Relaxed structures: IrSF

In IrSF, every S atom was replaced by Se or Te. Each began in the structure of IrSF, and the atoms and the lattice relaxed within its symmetry.

IrSF (P3m1), relaxed in HSE06+D3 (VASP):
{"group": "P3m1", "cell": {"a": 3.344, "c": 4.885}, "sites": [["F", "1a", 0, 0, 0.7568], ["Ir", "1b", "1/3", "2/3", 0.9946], ["S", "1c", "2/3", "1/3", 0.2287]]}

IrSF (P3m1), relaxed in rev-vdW-DF2 (VASP):
{"group": "P3m1", "cell": {"a": 3.362, "c": 4.749}, "sites": [["F", "1a", 0, 0, 0.7394], ["Ir", "1b", "1/3", "2/3", 0.9995], ["S", "1c", "2/3", "1/3", 0.2413]]}

IrSF (P3m1), relaxed in LDA (GPAW):
{"group": "P3m1", "cell": {"a": 3.308, "c": 4.569}, "sites": [["F", "1a", 0, 0, 0.7386], ["Ir", "1b", "1/3", "2/3", 0.998], ["S", "1c", "2/3", "1/3", 0.2435]]}

IrSF (P3m1), relaxed in SCAN+rVV10 (VASP):
{"group": "P3m1", "cell": {"a": 3.34, "c": 4.703}, "sites": [["F", "1a", 0, 0, 0.7439], ["Ir", "1b", "1/3", "2/3", 0.9981], ["S", "1c", "2/3", "1/3", 0.2381]]}

IrSF (P3m1), relaxed in r2SCAN+rVV10 (VASP):
{"group": "P3m1", "cell": {"a": 3.358, "c": 4.683}, "sites": [["F", "1a", 0, 0, 0.7427], ["Ir", "1b", "1/3", "2/3", 0.9973], ["S", "1c", "2/3", "1/3", 0.2401]]}

IrSeF (P3m1), relaxed in rev-vdW-DF2 (VASP):
{"group": "P3m1", "cell": {"a": 3.497, "c": 4.742}, "sites": [["F", "1a", 0, 0, 0.7374], ["Ir", "1b", "1/3", "2/3", 0.9894], ["Se", "1c", "2/3", "1/3", 0.2534]]}

IrSeF (P3m1), relaxed in r2SCAN+D3(BJ) (VASP):
{"group": "P3m1", "cell": {"a": 3.481, "c": 4.729}, "sites": [["F", "1a", 0, 0, 0.743], ["Ir", "1b", "1/3", "2/3", 0.9876], ["Se", "1c", "2/3", "1/3", 0.2495]]}

IrSeF (P3m1), relaxed in LDA (GPAW):
{"group": "P3m1", "cell": {"a": 3.441, "c": 4.55}, "sites": [["F", "1a", 0, 0, 0.7371], ["Ir", "1b", "1/3", "2/3", 0.987], ["Se", "1c", "2/3", "1/3", 0.256]]}

IrSeF (P3m1), relaxed in SCAN+rVV10 (VASP):
{"group": "P3m1", "cell": {"a": 3.463, "c": 4.734}, "sites": [["F", "1a", 0, 0, 0.7426], ["Ir", "1b", "1/3", "2/3", 0.9889], ["Se", "1c", "2/3", "1/3", 0.2486]]}

IrSeF (P3m1), relaxed in r2SCAN+rVV10 (VASP):
{"group": "P3m1", "cell": {"a": 3.486, "c": 4.708}, "sites": [["F", "1a", 0, 0, 0.7423], ["Ir", "1b", "1/3", "2/3", 0.9873], ["Se", "1c", "2/3", "1/3", 0.2505]]}

IrTeF (P3m1), relaxed in rev-vdW-DF2 (VASP):
{"group": "P3m1", "cell": {"a": 3.694, "c": 4.734}, "sites": [["F", "1a", 0, 0, 0.7325], ["Ir", "1b", "1/3", "2/3", 0.9791], ["Te", "1c", "2/3", "1/3", 0.2685]]}

IrTeF (P3m1), relaxed in r2SCAN+D3(BJ) (VASP):
{"group": "P3m1", "cell": {"a": 3.669, "c": 4.768}, "sites": [["F", "1a", 0, 0, 0.7394], ["Ir", "1b", "1/3", "2/3", 0.9779], ["Te", "1c", "2/3", "1/3", 0.2628]]}

IrTeF (P3m1), relaxed in LDA (GPAW) (doubtful: it relaxed to a cell whose proportions differ from the given one's by over 8%):
{"group": "P3m1", "cell": {"a": 3.626, "c": 4.544}, "sites": [["F", "1a", 0, 0, 0.7327], ["Ir", "1b", "1/3", "2/3", 0.976], ["Te", "1c", "2/3", "1/3", 0.2714]]}

IrTeF (P3m1), relaxed in SCAN+rVV10 (VASP):
{"group": "P3m1", "cell": {"a": 3.652, "c": 4.784}, "sites": [["F", "1a", 0, 0, 0.7391], ["Ir", "1b", "1/3", "2/3", 0.9791], ["Te", "1c", "2/3", "1/3", 0.2619]]}

IrTeF (P3m1), relaxed in r2SCAN+rVV10 (VASP):
{"group": "P3m1", "cell": {"a": 3.675, "c": 4.757}, "sites": [["F", "1a", 0, 0, 0.7395], ["Ir", "1b", "1/3", "2/3", 0.9774], ["Te", "1c", "2/3", "1/3", 0.2632]]}

IrSeF (P3m1), held on the lattice of IrSF, relaxed in HSE06+D3 (VASP):
{"group": "P3m1", "cell": {"a": 3.344, "c": 4.886}, "sites": [["F", "1a", 0, 0, 0.7378], ["Ir", "1b", "1/3", "2/3", 0.9878], ["Se", "1c", "2/3", "1/3", 0.2545]]}

IrSeF (P3m1), held on the lattice of IrSF, relaxed in rev-vdW-DF2 (VASP):
{"group": "P3m1", "cell": {"a": 3.362, "c": 4.749}, "sites": [["F", "1a", 0, 0, 0.7177], ["Ir", "1b", "1/3", "2/3", 0.9931], ["Se", "1c", "2/3", "1/3", 0.2693]]}

IrSeF (P3m1), held on the lattice of IrSF, relaxed in r2SCAN+D3(BJ) (VASP):
{"group": "P3m1", "cell": {"a": 3.355, "c": 4.711}, "sites": [["F", "1a", 0, 0, 0.7249], ["Ir", "1b", "1/3", "2/3", 0.9906], ["Se", "1c", "2/3", "1/3", 0.2646]]}

IrSeF (P3m1), held on the lattice of IrSF, relaxed in LDA (GPAW):
{"group": "P3m1", "cell": {"a": 3.308, "c": 4.569}, "sites": [["F", "1a", 0, 0, 0.7171], ["Ir", "1b", "1/3", "2/3", 0.9908], ["Se", "1c", "2/3", "1/3", 0.2721]]}

IrSeF (P3m1), held on the lattice of IrSF, relaxed in SCAN+rVV10 (VASP):
{"group": "P3m1", "cell": {"a": 3.34, "c": 4.703}, "sites": [["F", "1a", 0, 0, 0.7243], ["Ir", "1b", "1/3", "2/3", 0.9918], ["Se", "1c", "2/3", "1/3", 0.264]]}

IrSeF (P3m1), held on the lattice of IrSF, relaxed in r2SCAN+rVV10 (VASP):
{"group": "P3m1", "cell": {"a": 3.358, "c": 4.684}, "sites": [["F", "1a", 0, 0, 0.724], ["Ir", "1b", "1/3", "2/3", 0.9902], ["Se", "1c", "2/3", "1/3", 0.2659]]}
